Relaxed structures: Ta5Mn3

A uniaxial stress strained Ta5Mn3 along [001]. Positive strain is tensile. The atoms and the rest of the lattice relaxed, so that the only stress is the imposed one.

Ta5Mn3 (P4/mmm), +0.75% uniaxial strain along [001], relaxed in r2SCAN (VASP):
{"group": "P4/mmm", "cell": {"a": 3.075, "c": 12.9}, "sites": [["Mn", "1b", 0, 0, 0.5], ["Mn", "2h", 0.5, 0.5, 0.1187], ["Ta", "1a", 0, 0, 0], ["Ta", "2g", 0, 0, 0.2361], ["Ta", "2h", 0.5, 0.5, 0.3822]]}

Ta5Mn3 (P4/mmm), +0.75% uniaxial strain along [001], relaxed in PBEsol (GPAW):
{"group": "P4/mmm", "cell": {"a": 3.058, "c": 12.794}, "sites": [["Mn", "1b", 0, 0, 0.5], ["Mn", "2h", 0.5, 0.5, 0.1187], ["Ta", "1a", 0, 0, 0], ["Ta", "2g", 0, 0, 0.2366], ["Ta", "2h", 0.5, 0.5, 0.3818]]}

Ta5Mn3 (P4/mmm), +1.5% uniaxial strain along [001], relaxed in r2SCAN (VASP):
{"group": "P4/mmm", "cell": {"a": 3.069, "c": 12.996}, "sites": [["Mn", "1b", 0, 0, 0.5], ["Mn", "2h", 0.5, 0.5, 0.1185], ["Ta", "1a", 0, 0, 0], ["Ta", "2g", 0, 0, 0.2357], ["Ta", "2h", 0.5, 0.5, 0.3823]]}

Ta5Mn3 (P4/mmm), +1.5% uniaxial strain along [001], relaxed in PBEsol (GPAW):
{"group": "P4/mmm", "cell": {"a": 3.052, "c": 12.889}, "sites": [["Mn", "1b", 0, 0, 0.5], ["Mn", "2h", 0.5, 0.5, 0.1184], ["Ta", "1a", 0, 0, 0], ["Ta", "2g", 0, 0, 0.2362], ["Ta", "2h", 0.5, 0.5, 0.3819]]}

Ta5Mn3 (P4/mmm), +2.25% uniaxial strain along [001], relaxed in r2SCAN (VASP):
{"group": "P4/mmm", "cell": {"a": 3.063, "c": 13.092}, "sites": [["Mn", "1b", 0, 0, 0.5], ["Mn", "2h", 0.5, 0.5, 0.1179], ["Ta", "1a", 0, 0, 0], ["Ta", "2g", 0, 0, 0.2352], ["Ta", "2h", 0.5, 0.5, 0.3824]]}

Ta5Mn3 (P4/mmm), +2.25% uniaxial strain along [001], relaxed in PBEsol (GPAW):
{"group": "P4/mmm", "cell": {"a": 3.045, "c": 12.984}, "sites": [["Mn", "1b", 0, 0, 0.5], ["Mn", "2h", 0.5, 0.5, 0.1182], ["Ta", "1a", 0, 0, 0], ["Ta", "2g", 0, 0, 0.2358], ["Ta", "2h", 0.5, 0.5, 0.3821]]}

Ta5Mn3 (P4/mmm), +2.25% uniaxial strain along [001], other dimensions held, relaxed in r2SCAN (VASP):
{"group": "P4/mmm", "cell": {"a": 3.081, "c": 13.092}, "sites": [["Mn", "1b", 0, 0, 0.5], ["Mn", "2h", 0.5, 0.5, 0.118], ["Ta", "1a", 0, 0, 0], ["Ta", "2g", 0, 0, 0.2354], ["Ta", "2h", 0.5, 0.5, 0.3823]]}

Ta5Mn3 (P4/mmm), +2.25% uniaxial strain along [001], other dimensions held, relaxed in PBEsol (GPAW):
{"group": "P4/mmm", "cell": {"a": 3.065, "c": 12.984}, "sites": [["Mn", "1b", 0, 0, 0.5], ["Mn", "2h", 0.5, 0.5, 0.1183], ["Ta", "1a", 0, 0, 0], ["Ta", "2g", 0, 0, 0.236], ["Ta", "2h", 0.5, 0.5, 0.382]]}
